Relaxed structures from a DFT study of P on O's site in YOF (R-3m)

They can include metastable forms and reference structures, such as a clean host or a free molecule. Learned potentials proposed many of the starting structures, and made any amorphous part.

A periodic cell (F22O21PY22, charge +5), relaxed in DD-RSH-CAM:
66
Lattice="7.5924 -6.5752 0 -7.5924 -2.1917 6.2998 -1.8981 -7.6711 -6.2998" pbc="T T T"
F -0.176 -8.686 -5.532
Y 3.438 -13.007 -4.922
Y 1.821 -9.828 -4.534
O 3.684 -11.032 -4.058
O -0.066 -10.987 -3.933
O 1.837 -7.634 -3.922
P -2.015 -7.149 -3.475
O -1.976 -8.67 -3.173
O -0.749 -6.671 -2.678
O -3.262 -6.716 -2.607
O 5.703 -9.997 -2.319
O 1.988 -9.915 -2.284
O 3.85 -6.664 -2.253
O -0.059 -13.202 -2.248
Y 3.874 -11.003 -1.763
Y -5.768 -7.78 -1.804
Y 5.739 -7.76 -1.751
Y 0.006 -4.418 -1.828
Y 0.234 -11.096 -1.722
Y -3.981 -11.047 -1.691
Y 2.097 -7.82 -1.646
F -1.858 -10.47 -1.244
F 2.131 -12.237 -0.955
Y -1.874 -7.966 -1.039
F 1.606 -5.745 -0.993
F -7.543 -8.815 -0.766
F -0.011 -2.331 -0.763
F 3.9 -8.851 -0.689
F -3.834 -8.783 -0.7
F 0.103 -8.725 -0.667
F -5.775 -12.015 -0.633
F -1.94 -5.778 -0.523
F -1.859 -13.841 0.345
F 3.521 -4.439 0.522
F 0.067 -11.116 0.578
F -5.606 -7.669 0.595
F 0.009 -4.509 0.626
F -3.787 -11.021 0.697
F 2.01 -7.706 0.71
F 5.811 -7.621 0.737
F -3.761 -4.415 0.687
F -1.891 -7.837 1.048
Y -7.348 -8.64 1.435
Y -0.009 -2.444 1.471
Y 3.842 -8.821 1.73
Y -5.628 -5.504 1.738
Y -1.901 -12.103 1.777
Y 0.081 -8.888 1.821
Y 1.809 -5.551 1.776
Y -1.912 -5.517 1.819
Y -3.781 -8.873 1.866
O -1.848 -9.991 2.337
O 1.952 -9.927 2.291
O -0.003 -6.661 2.283
O -7.515 -6.639 2.263
O -3.797 -6.645 2.313
O 3.789 -6.517 2.313
O -1.819 -3.335 2.361
O 0.025 -8.868 4.02
O -5.699 -5.532 3.989
O -3.818 -2.232 3.959
O -1.9 -5.495 4.09
Y -0.03 -6.719 4.48
Y -3.839 -6.627 4.497
Y -5.691 -3.372 4.53
F -1.922 -7.711 5.53

A periodic cell (F22O21PY22, charge +4, net moment 1 μB), relaxed in DD-RSH-CAM:
66
Lattice="7.5924 -6.5752 0 -7.5924 -2.1917 6.2998 -1.8981 -7.6711 -6.2998" pbc="T T T"
F -0.189 -8.581 -5.423
Y 3.402 -12.946 -4.976
Y -1.889 -9.999 -4.56
Y 1.832 -9.739 -4.507
O 1.893 -14.131 -3.998
O 3.675 -11.008 -4.044
O 0.012 -10.948 -3.98
O 1.847 -7.541 -3.886
P -2.137 -7.211 -3.535
O -0.821 -6.826 -2.806
O -3.329 -6.855 -2.575
O -0.008 -13.15 -2.282
O 5.673 -9.891 -2.325
O -5.639 -9.828 -2.307
O 1.944 -9.842 -2.263
O -1.846 -9.824 -2.205
Y -5.727 -7.697 -1.805
Y -3.8 -10.965 -1.698
Y 0.053 -11.006 -1.733
Y 3.834 -10.9 -1.749
Y 5.767 -7.672 -1.74
Y -0.021 -4.242 -1.749
Y 2.1 -7.756 -1.625
Y -1.854 -7.968 -1.071
F 1.447 -5.729 -1.026
F 2.145 -12.173 -0.949
F -7.477 -8.739 -0.753
F -1.906 -12.002 -0.67
F 3.89 -8.783 -0.682
F -0.008 -2.219 -0.672
F -5.752 -11.947 -0.589
F -3.807 -8.737 -0.569
F 0.129 -8.622 -0.58
F -1.87 -5.654 -0.624
F 3.484 -4.445 0.452
F -1.842 -14.214 0.582
F 0.137 -10.968 0.618
F -5.621 -7.569 0.621
F 2.022 -7.617 0.732
F 5.772 -7.538 0.737
F -3.773 -4.358 0.669
F 0.012 -4.368 0.699
F -3.824 -10.914 0.797
F -1.878 -7.732 1.018
Y -7.343 -8.556 1.449
Y -1.901 -12.056 1.705
Y 3.852 -8.743 1.761
Y 1.81 -5.485 1.779
Y -5.646 -5.407 1.751
Y -1.909 -5.441 1.782
Y -3.771 -8.793 1.877
Y 0.093 -8.78 1.869
O -1.821 -9.917 2.329
O 1.975 -9.83 2.34
O -7.536 -6.564 2.311
O -3.814 -6.561 2.292
O -0.01 -6.563 2.325
O -1.859 -3.268 2.324
O -5.706 -5.43 4.014
O -1.943 -5.425 4.022
O -3.738 -8.771 4.07
O 0.049 -8.75 4.068
Y -3.825 -6.516 4.467
Y -0.02 -6.525 4.549
Y -5.648 -3.266 4.572
F -1.935 -7.594 5.496

A periodic cell (F22O21PY22, charge +3), relaxed in DD-RSH-CAM:
66
Lattice="7.5924 -6.5752 0 -7.5924 -2.1917 6.2998 -1.8981 -7.6711 -6.2998" pbc="T T T"
F -0.188 -8.603 -5.429
Y 3.483 -12.941 -4.921
Y -1.895 -9.963 -4.474
Y 1.828 -9.74 -4.514
O 3.689 -10.947 -4.084
O 1.909 -14.144 -4.004
O 0.027 -10.951 -3.97
O 1.838 -7.545 -3.895
P -2.076 -7.19 -3.491
O -0.739 -6.693 -2.696
O -3.355 -6.688 -2.572
O 0.001 -13.178 -2.297
O 1.959 -9.856 -2.267
O 5.673 -9.894 -2.336
O -5.653 -9.848 -2.315
O -1.836 -9.977 -2.146
Y 3.859 -10.955 -1.779
Y -5.703 -7.713 -1.812
Y -0.049 -4.303 -1.759
Y -3.814 -11.007 -1.692
Y 0.077 -11.047 -1.722
Y 5.763 -7.687 -1.74
Y 2.086 -7.762 -1.648
Y -1.848 -8.037 -1.186
F 1.535 -5.695 -0.985
F 2.121 -12.177 -0.927
F -7.48 -8.761 -0.753
F -1.915 -12.046 -0.66
F 3.894 -8.772 -0.681
F -0.015 -2.234 -0.695
F -5.762 -11.963 -0.6
F -3.832 -8.735 -0.625
F 0.137 -8.65 -0.596
F -1.879 -5.583 -0.59
F -1.835 -14.169 0.513
F 3.534 -4.43 0.482
F 0.127 -10.964 0.615
F -5.643 -7.586 0.632
F 2.015 -7.626 0.725
F -3.796 -4.352 0.675
F 0.03 -4.361 0.715
F -3.832 -10.887 0.756
F 5.805 -7.552 0.766
F -1.896 -7.734 0.944
Y -7.41 -8.549 1.474
Y -1.905 -12.051 1.688
Y -3.783 -8.785 1.848
Y 0.073 -8.778 1.843
Y 3.849 -8.75 1.756
Y -1.908 -5.453 1.757
Y 1.828 -5.482 1.76
Y -5.65 -5.414 1.751
O -1.833 -9.908 2.318
O 1.955 -9.833 2.336
O -3.815 -6.569 2.289
O -0.01 -6.57 2.3
O -7.545 -6.532 2.287
O -1.872 -3.282 2.332
O -3.742 -8.783 4.048
O -5.712 -5.453 4.006
O -1.951 -5.459 4.018
O 0.036 -8.755 4.051
Y -3.838 -6.546 4.479
Y -0.022 -6.539 4.535
Y -5.672 -3.284 4.569
F -1.938 -7.626 5.517

A periodic cell (F22O21PY22, charge +2, net moment 1 μB), relaxed in DD-RSH-CAM:
66
Lattice="7.5924 -6.5752 0 -7.5924 -2.1917 6.2998 -1.8981 -7.6711 -6.2998" pbc="T T T"
F 0.057 -8.939 -5.654
Y 3.54 -12.887 -4.583
Y 1.81 -9.804 -4.529
P -1.938 -7.832 -4.111
O 3.73 -10.845 -3.98
O 1.921 -7.622 -4.004
O -0.12 -11.083 -3.912
O -1.852 -8.998 -2.999
O -5.695 -9.859 -2.29
O 5.707 -9.876 -2.335
O 1.838 -9.843 -2.321
O -3.813 -6.515 -2.291
O 0.037 -6.518 -2.264
O 0.05 -13.234 -2.213
Y -5.633 -7.698 -1.757
Y 0.046 -4.364 -1.804
Y -3.944 -11.053 -1.653
Y 0.14 -11.048 -1.689
Y 3.789 -10.889 -1.731
Y 1.893 -7.664 -1.719
Y 5.675 -7.699 -1.72
Y -1.865 -7.405 -1.443
F -1.894 -11.639 -0.942
F -3.575 -8.863 -0.77
F 0.05 -2.303 -0.764
F -5.679 -12.059 -0.717
F 1.934 -11.997 -0.683
F -0.182 -8.839 -0.723
F 3.656 -8.821 -0.742
F 1.968 -5.515 -0.672
F -7.562 -8.806 -0.59
F -1.961 -5.373 -0.627
F 5.595 -8.155 0.52
F -1.936 -14.084 0.647
F -5.541 -7.658 0.607
F 0.005 -4.628 0.605
F -3.822 -10.97 0.706
F 0.029 -10.973 0.701
F 1.827 -7.716 0.691
F 3.686 -4.279 0.727
F -1.885 -7.616 0.783
F -3.769 -4.361 0.785
Y -0.047 -2.616 1.442
Y -7.332 -8.567 1.693
Y -1.896 -12.008 1.759
Y -3.745 -8.794 1.775
Y 0.02 -8.805 1.788
Y 3.814 -8.8 1.752
Y 1.863 -5.582 1.791
Y -5.621 -5.416 1.759
Y -1.914 -5.557 1.886
O -1.877 -9.864 2.296
O 1.907 -9.851 2.332
O -3.793 -6.609 2.345
O 3.801 -6.583 2.257
O -7.515 -6.514 2.264
O 0.002 -6.622 2.386
O -1.821 -3.409 2.443
O -3.783 -8.809 4.005
O -5.654 -5.483 4.003
O -0.009 -8.797 4.063
O -1.898 -5.579 4.13
Y -3.825 -6.638 4.589
Y 0.022 -6.65 4.611
Y -5.692 -3.3 4.585
F -1.968 -7.777 5.758

A periodic cell (F22O21PY22, charge +1), relaxed in DD-RSH-CAM:
66
Lattice="7.5924 -6.5752 0 -7.5924 -2.1917 6.2998 -1.8981 -7.6711 -6.2998" pbc="T T T"
F -0.205 -8.666 -5.358
Y 3.434 -12.815 -4.884
Y -1.954 -10.053 -4.534
Y 1.775 -9.756 -4.544
O -0.032 -11.037 -4.005
O 3.689 -10.853 -4.034
O 1.925 -7.621 -4.003
P -2.321 -7.491 -3.829
O -3.439 -6.766 -2.666
O -5.66 -9.814 -2.355
O 0.013 -13.218 -2.285
O 1.843 -9.853 -2.318
O 5.713 -9.909 -2.313
O -1.829 -9.943 -2.199
O 0.081 -6.586 -2.198
Y 3.827 -10.907 -1.795
Y -5.668 -7.715 -1.819
Y -3.783 -10.964 -1.705
Y 0.024 -11.033 -1.746
Y 1.949 -7.678 -1.724
Y 5.722 -7.719 -1.749
Y 0.032 -4.39 -1.74
Y -1.676 -7.794 -1.404
F 2.142 -12.174 -0.916
F 3.724 -8.845 -0.804
F -1.886 -12.031 -0.706
F -7.532 -8.809 -0.663
F -3.756 -8.665 -0.685
F -2.005 -5.575 -0.658
F 1.927 -5.506 -0.682
F 0.108 -2.255 -0.698
F -5.773 -11.833 -0.629
F 0.086 -8.82 -0.565
F 5.606 -8.003 0.489
F 3.611 -4.171 0.512
F -1.95 -14.091 0.551
F 0.12 -11.06 0.631
F -3.77 -10.901 0.673
F 1.931 -7.686 0.719
F -5.681 -7.62 0.66
F -0.064 -4.465 0.663
F -3.814 -4.356 0.694
F -1.852 -7.717 0.828
Y -1.877 -12.064 1.704
Y -3.761 -8.799 1.748
Y 3.835 -8.768 1.714
Y -5.661 -5.463 1.741
Y 1.82 -5.521 1.733
Y 0.049 -8.793 1.812
Y -7.476 -8.655 1.763
Y -1.928 -5.506 1.781
O 3.773 -6.471 2.212
O -1.835 -9.917 2.279
O 1.92 -9.862 2.328
O -7.56 -6.557 2.311
O -3.796 -6.598 2.27
O -0.019 -6.587 2.324
O -1.902 -3.368 2.355
O -3.761 -8.794 3.976
O 0.007 -8.774 4.041
O -5.661 -5.489 3.977
O -1.938 -5.496 4.059
Y -3.83 -6.606 4.485
Y 0.008 -6.578 4.579
Y -5.68 -3.28 4.557
F -1.975 -7.712 5.57

A periodic cell (F22O21PY22, net moment 1 μB), relaxed in DD-RSH-CAM:
66
Lattice="7.5924 -6.5752 0 -7.5924 -2.1917 6.2998 -1.8981 -7.6711 -6.2998" pbc="T T T"
F 0.268 -8.858 -5.782
Y 1.84 -9.788 -4.557
Y 3.507 -12.904 -4.535
P -1.919 -7.686 -4.377
O -0.033 -11.055 -4.017
O 3.733 -10.832 -3.974
O 1.976 -7.606 -3.986
O -1.918 -9.812 -2.368
O -0.014 -13.169 -2.28
O 5.699 -9.869 -2.293
O -5.674 -9.829 -2.303
O 1.805 -9.829 -2.335
O -3.877 -6.511 -2.282
O 0.041 -6.523 -2.288
Y -0.035 -10.936 -1.76
Y 0.016 -4.364 -1.761
Y -3.785 -10.962 -1.727
Y 3.755 -10.91 -1.723
Y -5.702 -7.657 -1.745
Y 1.897 -7.658 -1.722
Y 5.706 -7.686 -1.7
Y -1.909 -7.621 -1.641
F -5.564 -12.079 -0.795
F 3.64 -8.824 -0.764
F 1.858 -11.981 -0.687
F -1.899 -11.911 -0.742
F -3.753 -8.751 -0.693
F -0.047 -8.731 -0.681
F -1.95 -5.504 -0.698
F 1.931 -5.493 -0.679
F 0.079 -2.288 -0.676
F -7.539 -8.724 -0.629
F 5.547 -8.105 0.51
F -1.932 -13.997 0.585
F -5.577 -7.588 0.642
F -0.042 -4.558 0.639
F -3.789 -10.917 0.701
F 0.003 -10.915 0.7
F -1.896 -7.675 0.713
F 1.877 -7.693 0.698
F -3.799 -4.389 0.696
F 3.705 -4.281 0.66
Y -1.897 -12.023 1.742
Y 3.809 -8.785 1.748
Y -7.305 -8.57 1.734
Y -5.649 -5.411 1.741
Y -0.067 -2.551 1.673
Y -3.723 -8.777 1.773
Y 0.026 -8.793 1.779
Y -1.92 -5.572 1.792
Y 1.849 -5.553 1.754
O -1.867 -9.855 2.315
O 1.918 -9.852 2.31
O -3.794 -6.59 2.317
O -0.003 -6.628 2.323
O 3.746 -6.565 2.266
O -7.528 -6.484 2.291
O -1.94 -3.438 2.352
O -3.758 -8.774 4.023
O -1.856 -5.565 4.033
O -5.658 -5.477 4.002
O 0.021 -8.791 4.061
Y -3.786 -6.583 4.569
Y 0.014 -6.6 4.611
Y -5.652 -3.297 4.59
F -1.951 -7.734 5.728

A periodic cell (F22O21PY22, charge -1), relaxed in DD-RSH-CAM:
66
Lattice="7.5924 -6.5752 0 -7.5924 -2.1917 6.2998 -1.8981 -7.6711 -6.2998" pbc="T T T"
F 0.295 -8.905 -5.791
Y 3.547 -12.935 -4.526
Y 1.848 -9.805 -4.535
P -1.913 -7.654 -4.373
O -0.019 -11.048 -4
O 3.747 -10.837 -3.964
O 1.979 -7.625 -3.984
O -0.012 -13.173 -2.269
O -1.916 -9.911 -2.304
O 5.695 -9.865 -2.273
O -5.68 -9.841 -2.292
O 1.811 -9.838 -2.318
O -3.921 -6.489 -2.259
O 0.084 -6.5 -2.262
Y -1.909 -7.659 -1.768
Y -3.778 -10.982 -1.72
Y -0.037 -10.953 -1.739
Y 3.757 -10.918 -1.716
Y -5.701 -7.667 -1.739
Y 1.896 -7.659 -1.723
Y 5.713 -7.68 -1.683
Y 0.012 -4.365 -1.744
F -5.551 -12.103 -0.801
F 3.63 -8.827 -0.755
F -1.897 -11.908 -0.725
F -3.758 -8.751 -0.705
F -0.045 -8.731 -0.694
F -1.941 -5.515 -0.702
F 0.069 -2.278 -0.688
F 1.844 -11.98 -0.649
F -7.525 -8.728 -0.642
F 1.951 -5.484 -0.65
F -1.943 -13.9 0.542
F 5.517 -8.106 0.511
F -3.791 -10.915 0.703
F -0.005 -10.903 0.713
F 1.868 -7.696 0.702
F -5.579 -7.595 0.651
F -0.038 -4.526 0.654
F -3.798 -4.393 0.701
F 3.722 -4.283 0.671
F -1.894 -7.686 0.753
Y -7.335 -8.588 1.75
Y -0.058 -2.487 1.736
Y -1.9 -12.021 1.756
Y -3.729 -8.773 1.772
Y 0.013 -8.781 1.774
Y 3.805 -8.79 1.764
Y -1.908 -5.565 1.779
Y 1.856 -5.538 1.762
Y -5.657 -5.42 1.756
O -1.873 -9.853 2.328
O 1.908 -9.858 2.314
O -3.794 -6.583 2.321
O 0.008 -6.617 2.321
O 3.74 -6.578 2.271
O -7.539 -6.476 2.3
O -1.95 -3.428 2.356
O -3.763 -8.776 4.023
O 0.018 -8.785 4.049
O -1.847 -5.569 4.024
O -5.658 -5.477 4.014
Y -3.78 -6.584 4.571
Y 0.015 -6.605 4.626
Y -5.665 -3.293 4.603
F -1.975 -7.714 5.692

A periodic cell (F22O21PY22, charge +2, atomic moments summing to 0.7 μB), relaxed in r2SCAN:
66
Lattice="7.5924 -6.5752 0 -7.5924 -2.1917 6.2998 -1.8981 -7.6711 -6.2998" pbc="T T T"
F 0.018 -8.914 -5.636
Y 3.554 -12.901 -4.589
Y 1.81 -9.811 -4.534
P -1.946 -7.856 -4.076
O 3.737 -10.85 -3.981
O 1.912 -7.632 -4.009
O -0.107 -11.073 -3.915
O -1.842 -9.058 -2.954
O -5.699 -9.85 -2.285
O 5.707 -9.874 -2.335
O 1.847 -9.837 -2.31
O -3.795 -6.526 -2.29
O 0.021 -6.535 -2.273
O 0.047 -13.228 -2.209
Y 0.041 -4.364 -1.804
Y 0.129 -11.035 -1.688
Y 3.795 -10.883 -1.721
Y -5.635 -7.695 -1.745
Y 1.891 -7.664 -1.714
Y 5.678 -7.692 -1.725
Y -3.938 -11.042 -1.65
Y -1.866 -7.403 -1.436
F -1.896 -11.663 -0.893
F -3.582 -8.863 -0.758
F 0.044 -2.274 -0.786
F -5.703 -12.055 -0.697
F 1.949 -12.008 -0.678
F -0.171 -8.847 -0.712
F 3.677 -8.797 -0.717
F 1.946 -5.514 -0.668
F -7.572 -8.808 -0.6
F -1.95 -5.342 -0.617
F 5.625 -8.118 0.539
F -5.531 -7.655 0.601
F 0.005 -4.649 0.589
F -1.938 -14.123 0.661
F -3.831 -10.975 0.709
F 0.036 -10.981 0.693
F 1.834 -7.719 0.679
F 3.671 -4.282 0.709
F -1.878 -7.623 0.794
F -3.75 -4.36 0.759
Y -0.041 -2.612 1.432
Y -1.896 -12.013 1.738
Y 3.817 -8.794 1.744
Y -7.353 -8.586 1.689
Y -5.622 -5.426 1.743
Y -3.751 -8.793 1.762
Y 0.021 -8.802 1.772
Y 1.872 -5.579 1.776
Y -1.912 -5.548 1.873
O -1.878 -9.864 2.281
O 1.91 -9.852 2.319
O -3.792 -6.603 2.336
O 3.81 -6.588 2.252
O -7.528 -6.52 2.251
O 0.005 -6.612 2.375
O -1.826 -3.392 2.445
O -3.788 -8.806 4.003
O -5.658 -5.484 4.002
O -0.012 -8.79 4.056
O -1.895 -5.569 4.138
Y -3.826 -6.632 4.594
Y 0.019 -6.641 4.618
Y -5.698 -3.293 4.582
F -1.96 -7.783 5.744

A periodic cell (F22O21PY22, charge +2, atomic moments summing to 0.7 μB), relaxed in r2SCAN:
66
Lattice="7.5924 -6.5752 0 -7.5924 -2.1917 6.2998 -1.8981 -7.6711 -6.2998" pbc="T T T"
F 0.111 -8.741 -5.671
Y 3.53 -13.039 -4.647
Y 1.856 -9.792 -4.558
Y -1.92 -10.086 -4.549
O 3.732 -10.965 -4.053
O 0.004 -10.974 -3.999
O 1.906 -7.561 -3.931
P -1.687 -7.477 -3.926
O -0.61 -6.862 -2.831
O -0.027 -13.132 -2.298
O -5.654 -9.853 -2.309
O -1.917 -9.898 -2.255
O 1.918 -9.859 -2.297
O 5.671 -9.881 -2.303
O -3.819 -6.592 -2.279
O 3.847 -6.591 -2.196
Y -5.709 -7.649 -1.798
Y -0.025 -4.276 -1.759
Y -3.811 -11.012 -1.703
Y -0.001 -10.964 -1.718
Y 3.801 -10.994 -1.745
Y 2.013 -7.767 -1.672
Y 5.747 -7.67 -1.687
Y -2.099 -7.832 -1.393
F 1.56 -5.672 -0.957
F -7.506 -8.736 -0.776
F -5.629 -12.073 -0.66
F -1.928 -11.977 -0.688
F 1.879 -11.989 -0.707
F 3.841 -8.787 -0.653
F -0.007 -8.611 -0.698
F -1.781 -5.59 -0.702
F -0.015 -2.237 -0.654
F -3.866 -8.876 -0.595
F -1.718 -14.053 0.573
F -5.496 -7.522 0.569
F 3.595 -4.451 0.584
F -3.733 -4.432 0.644
F 0.005 -10.903 0.677
F 1.938 -7.67 0.682
F 0.013 -4.432 0.677
F -3.803 -10.949 0.788
F -1.931 -7.725 0.824
F 5.793 -7.622 0.795
Y -7.252 -8.506 1.417
Y -1.903 -12.044 1.716
Y 3.834 -8.772 1.747
Y -5.628 -5.4 1.732
Y 0.039 -8.785 1.787
Y -1.915 -5.527 1.761
Y 1.825 -5.516 1.751
Y -3.736 -8.794 1.852
O 1.951 -9.839 2.291
O -3.81 -6.586 2.33
O -0.017 -6.604 2.3
O 3.735 -6.563 2.269
O -7.485 -6.526 2.312
O -1.899 -3.361 2.303
O -1.854 -9.875 2.355
O -1.905 -5.517 4.015
O -5.685 -5.439 4.047
O 0.037 -8.777 4.055
Y -3.806 -6.561 4.556
Y -0.013 -6.568 4.581
Y -5.644 -3.275 4.581
F -1.881 -7.631 5.681

A periodic cell (F22O21PY22, charge +2, atomic moments summing to 0.7 μB), relaxed in r2SCAN:
66
Lattice="7.5924 -6.5752 0 -7.5924 -2.1917 6.2998 -1.8981 -7.6711 -6.2998" pbc="T T T"
F -0.177 -8.676 -5.441
Y 3.431 -12.906 -4.914
Y 1.819 -9.778 -4.561
O -0.012 -11.028 -4.013
O 3.697 -10.922 -4.026
O 1.932 -7.617 -4.021
P -2.226 -7.501 -3.832
O -3.309 -6.869 -2.745
O -0.006 -13.198 -2.266
O 5.707 -9.892 -2.311
O -5.666 -9.84 -2.326
O 1.869 -9.827 -2.31
O -1.844 -9.903 -2.239
O 0.031 -6.598 -2.244
Y 3.821 -10.854 -1.758
Y -5.728 -7.735 -1.766
Y 0.037 -11.022 -1.733
Y -3.789 -10.949 -1.711
Y 1.946 -7.651 -1.72
Y 5.72 -7.697 -1.741
Y 0.01 -4.397 -1.747
Y -1.662 -7.812 -1.361
F 2.173 -12.191 -0.962
F 3.778 -8.803 -0.752
F -1.895 -12.024 -0.686
F -7.526 -8.789 -0.667
F -3.757 -8.647 -0.679
F -2.054 -5.581 -0.679
F 1.884 -5.497 -0.701
F 0.024 -2.249 -0.657
F -5.762 -11.918 -0.644
F 0.106 -8.837 -0.549
F 3.594 -4.232 0.528
F -1.917 -14.166 0.615
F 0.139 -11.076 0.605
F 5.589 -7.712 0.582
F -5.676 -7.605 0.644
F -3.788 -10.918 0.673
F 1.946 -7.667 0.709
F -0.066 -4.475 0.652
F -3.833 -4.337 0.681
F -1.845 -7.698 0.848
Y -1.889 -12.07 1.701
Y 3.819 -8.755 1.721
Y -7.41 -8.646 1.695
Y 1.826 -5.526 1.731
Y -5.665 -5.445 1.741
Y 0.002 -2.419 1.707
Y -3.745 -8.788 1.75
Y 0.052 -8.784 1.823
Y -1.935 -5.485 1.767
O -1.835 -9.912 2.27
O 1.921 -9.849 2.33
O -7.571 -6.562 2.298
O -3.806 -6.581 2.264
O -0.021 -6.582 2.322
O 3.772 -6.481 2.28
O -1.896 -3.308 2.299
O -3.765 -8.777 3.99
O -5.704 -5.472 3.991
O -1.937 -5.45 4.037
O 0.007 -8.767 4.067
Y -3.841 -6.563 4.491
Y -0.015 -6.559 4.58
Y -5.691 -3.284 4.582
F -1.958 -7.642 5.515

A periodic cell (F22O21PY22, atomic moments summing to 0.6 μB), relaxed in r2SCAN:
66
Lattice="7.5924 -6.5752 0 -7.5924 -2.1917 6.2998 -1.8981 -7.6711 -6.2998" pbc="T T T"
F 0.243 -8.798 -5.758
Y 3.526 -12.922 -4.55
Y 1.847 -9.795 -4.566
P -1.915 -7.686 -4.336
O -0.016 -11.035 -4.027
O 3.746 -10.838 -3.982
O -1.917 -9.824 -2.357
O -0.012 -13.162 -2.284
O 5.702 -9.87 -2.284
O -5.677 -9.831 -2.294
O 1.825 -9.831 -2.324
O -3.857 -6.522 -2.285
O 0.035 -6.539 -2.29
Y -0.024 -10.941 -1.752
Y 0.019 -4.37 -1.759
Y -3.79 -10.967 -1.719
Y 3.766 -10.916 -1.72
Y -5.697 -7.658 -1.744
Y 1.9 -7.662 -1.72
Y 5.712 -7.686 -1.7
Y -1.903 -7.625 -1.647
F -5.591 -12.075 -0.764
F 1.866 -11.992 -0.697
F -1.893 -11.936 -0.721
F -3.759 -8.758 -0.688
F 3.671 -8.813 -0.729
F -0.042 -8.742 -0.68
F -1.943 -5.495 -0.691
F 1.919 -5.49 -0.685
F 0.083 -2.268 -0.674
F -7.552 -8.717 -0.637
F 5.586 -8.053 0.537
F -1.932 -14.037 0.6
F -5.569 -7.585 0.627
F -0.04 -4.559 0.627
F 3.698 -4.291 0.641
F -3.786 -10.929 0.688
F 0.015 -10.928 0.682
F -1.887 -7.681 0.694
F 1.878 -7.692 0.682
F -3.79 -4.399 0.683
Y -1.894 -12.028 1.732
Y 3.806 -8.785 1.736
Y -7.315 -8.59 1.717
Y 1.855 -5.542 1.739
Y -5.651 -5.421 1.728
Y -0.068 -2.536 1.672
Y -3.724 -8.78 1.756
Y 0.027 -8.79 1.76
Y -1.919 -5.566 1.773
O -1.863 -9.858 2.305
O 1.917 -9.852 2.299
O -5.609 -9.809 2.307
O -3.793 -6.596 2.308
O -0.003 -6.622 2.315
O 3.749 -6.576 2.257
O -7.538 -6.489 2.282
O -1.952 -3.427 2.344
O -3.757 -8.78 4.028
O -1.861 -5.552 4.042
O -5.658 -5.478 4.001
O 0.022 -8.789 4.055
Y -3.784 -6.588 4.569
Y 0.012 -6.6 4.612
Y -5.656 -3.295 4.589
F -1.932 -7.736 5.72
